Relaxed structures: Sr2TiPbO6

In Sr2TiPbO6, one O atom in 24 (site 2 of 3) was replaced by N or F. All runs used one cell of 40 atoms, in which the atoms and the lattice relaxed.

Sr2TiPbO6 (P21/c), relaxed in r2SCAN:
{"group": "P2_1/c", "cell": {"a": 5.717, "b": 5.738, "c": 9.888, "beta": 125.14}, "sites": [["O", "4e", 0.1933, 0.0147, 0.2623], ["O", "4e", 0.2644, 0.7052, 0.0355], ["O", "4e", 0.3337, 0.228, 0.0374], ["Pb", "2a", 0, 0, 0], ["Sr", "4e", 0.2565, 0.0298, 0.7503], ["Ti", "2d", 0.5, 0, 0.5]]}

Sr2TiPbO6 (P21/c), relaxed in PBEsol:
{"group": "P2_1/c", "cell": {"a": 5.69, "b": 5.734, "c": 9.846, "beta": 125.08}, "sites": [["O", "4e", 0.1888, 0.0182, 0.2632], ["O", "4e", 0.2647, 0.7018, 0.038], ["O", "4e", 0.3407, 0.2262, 0.0409], ["Pb", "2a", 0, 0, 0], ["Sr", "4e", 0.2579, 0.0349, 0.7502], ["Ti", "2d", 0.5, 0, 0.5]]}

N substituting for O (site 2 of 3) in Sr2TiPbO6 (P21/c), 1 in 24, spin-polarized, relaxed in r2SCAN:
40
Lattice="5.7172 5.729 -0.0018 -5.7408 5.7524 0.0061 -5.7046 0.0146 8.1222" pbc="T T T"
Ti -2.859 2.872 0.026
Pb -0.022 11.473 0.008
O -4.016 4.45 0.227
O 1.311 1.681 0.305
O 1.297 7.436 0.276
O 1.689 4.426 0.353
O -2.492 2.844 1.897
Sr 0.032 3.063 2.015
Sr -2.9 5.915 2.003
Sr 2.866 5.896 2.02
O -2.496 8.527 1.96
Sr -0.003 8.741 2.006
O -6.079 5.581 2.118
O -0.404 5.659 2.124
O -4.129 4.567 3.778
O 1.565 4.595 3.782
O -4.653 7.339 3.771
O 1.114 7.328 3.765
Pb -2.873 2.879 4.075
Ti -5.683 5.706 4.077
Ti 0 5.743 4.05
Pb -2.893 8.618 4.057
O -1.581 6.923 4.331
N -7.257 6.978 4.314
O -1.146 4.186 4.373
O -6.925 4.257 4.394
O -5.265 5.804 6.001
O 0.381 5.844 5.996
Sr -5.785 2.703 6.082
Sr -2.783 5.582 6.104
Sr -5.738 8.457 6.126
O -3.294 2.995 6.235
Sr -8.579 5.554 6.158
O -3.234 8.68 6.167
O -7.014 4.065 7.817
O -7.413 7.067 7.834
O -1.683 7.053 7.847
O -7.045 9.8 7.843
Ti -2.872 2.884 8.098
Pb -5.703 5.749 8.114

N substituting for O (site 2 of 3) in Sr2TiPbO6 (P21/c), 1 in 24, spin-polarized, relaxed in PBEsol:
40
Lattice="5.6912 5.7294 0.0013 -5.7058 5.7439 0.0058 -5.6718 0.0122 8.0905" pbc="T T T"
Ti -2.84 2.867 0.018
Pb -0.012 11.464 0.009
O 1.291 1.7 0.324
O -3.966 4.459 0.256
O 1.284 7.452 0.294
O 1.707 4.434 0.382
O -2.446 2.815 1.885
O -2.447 8.492 1.948
Sr 0.039 3.089 2.008
Sr -2.888 5.932 1.999
Sr 2.851 5.931 2.02
Sr 0.017 8.762 1.997
O -6.076 5.555 2.115
O -0.427 5.639 2.125
O -4.097 4.575 3.744
O 1.572 4.611 3.745
O -4.647 7.345 3.736
O 1.098 7.332 3.729
Ti 0.008 5.742 4.037
Pb -2.872 8.612 4.045
Pb -2.848 2.873 4.061
Ti -5.66 5.702 4.064
O -1.579 6.905 4.341
N -7.208 6.953 4.302
O -6.875 4.242 4.411
O -1.121 4.185 4.39
O -5.203 5.816 5.974
O 0.418 5.861 5.967
Sr -5.752 2.672 6.059
Sr -8.517 5.525 6.13
Sr -2.754 5.545 6.079
Sr -5.713 8.413 6.101
O -3.296 3.004 6.218
O -3.243 8.7 6.154
O -6.956 4.037 7.769
O -7.386 7.045 7.78
O -1.687 7.037 7.783
O -6.983 9.766 7.798
Ti -2.851 2.879 8.072
Pb -5.664 5.742 8.085

F substituting for O (site 2 of 3) in Sr2TiPbO6 (P21/c), 1 in 24, relaxed in r2SCAN:
40
Lattice="5.7247 5.7648 -0.0001 -5.7663 5.806 -0.0071 -5.7105 0.0155 8.1169" pbc="T T T"
Ti -2.864 2.885 0.027
Pb -5.775 5.814 0.026
O 1.324 1.679 0.327
O -4.07 4.469 0.303
O 1.678 4.459 0.339
O 1.291 7.482 0.27
O -2.404 2.747 1.844
Sr -2.865 6.036 1.949
O -2.527 8.602 1.948
Sr 0.076 3.098 2.028
Sr 2.774 5.944 2.01
Sr -0.046 8.835 1.982
O -0.397 5.664 2.107
O -6.224 5.759 2.152
O -4.152 4.739 3.661
O 1.081 7.359 3.72
O 1.612 4.646 3.812
O -4.702 7.437 3.793
Pb -2.909 2.965 4.032
Ti -5.628 5.725 4.033
Ti -0.002 5.78 4.062
Pb -2.89 8.685 4.054
O -6.845 4.211 4.341
O -1.61 6.93 4.312
O -1.075 4.195 4.387
F -7.332 6.869 4.467
O -5.304 5.884 5.967
O 0.394 5.898 6.009
Sr -5.816 2.692 6.087
Sr -8.621 5.564 6.147
Sr -2.792 5.624 6.108
Sr -5.737 8.526 6.109
O -3.255 8.766 6.163
O -3.318 3.034 6.263
O -7.062 4.123 7.784
O -7.429 7.138 7.8
O -1.682 7.11 7.761
O -7.063 9.887 7.842
Ti -2.874 2.912 8.08
Pb -5.727 5.791 8.089

F substituting for O (site 2 of 3) in Sr2TiPbO6 (P21/c), 1 in 24, relaxed in PBEsol:
40
Lattice="5.6942 5.7627 0.0028 -5.7359 5.8042 -0.0072 -5.678 0.0176 8.0813" pbc="T T T"
Ti -2.85 2.885 0.026
Pb -5.746 5.813 0.026
O 1.304 1.701 0.346
O -4.024 4.479 0.326
O 1.268 7.503 0.294
O 1.69 4.469 0.363
O -2.362 2.725 1.836
Sr -2.859 6.061 1.944
O -2.484 8.584 1.93
Sr 0.082 3.123 2.02
Sr 2.748 5.971 2.003
Sr -0.035 8.864 1.975
O -0.425 5.641 2.109
O -6.219 5.724 2.151
O -4.116 4.748 3.631
O -4.689 7.438 3.747
O 1.066 7.361 3.677
O 1.61 4.657 3.78
Pb -2.891 2.964 4.015
Ti -5.595 5.724 4.017
Ti -0.001 5.78 4.047
Pb -2.873 8.684 4.037
O -1.606 6.917 4.313
O -6.793 4.205 4.353
O -1.059 4.192 4.401
F -7.303 6.86 4.462
O -5.247 5.91 5.934
O 0.423 5.919 5.977
Sr -5.789 2.669 6.062
Sr -8.566 5.536 6.12
Sr -2.766 5.594 6.079
Sr -5.713 8.497 6.084
O -3.264 8.78 6.148
O -3.328 3.057 6.237
O -7.01 4.102 7.731
O -7.413 7.126 7.74
O -1.695 7.098 7.706
O -7.009 9.862 7.786
Ti -2.856 2.912 8.046
Pb -5.695 5.792 8.056
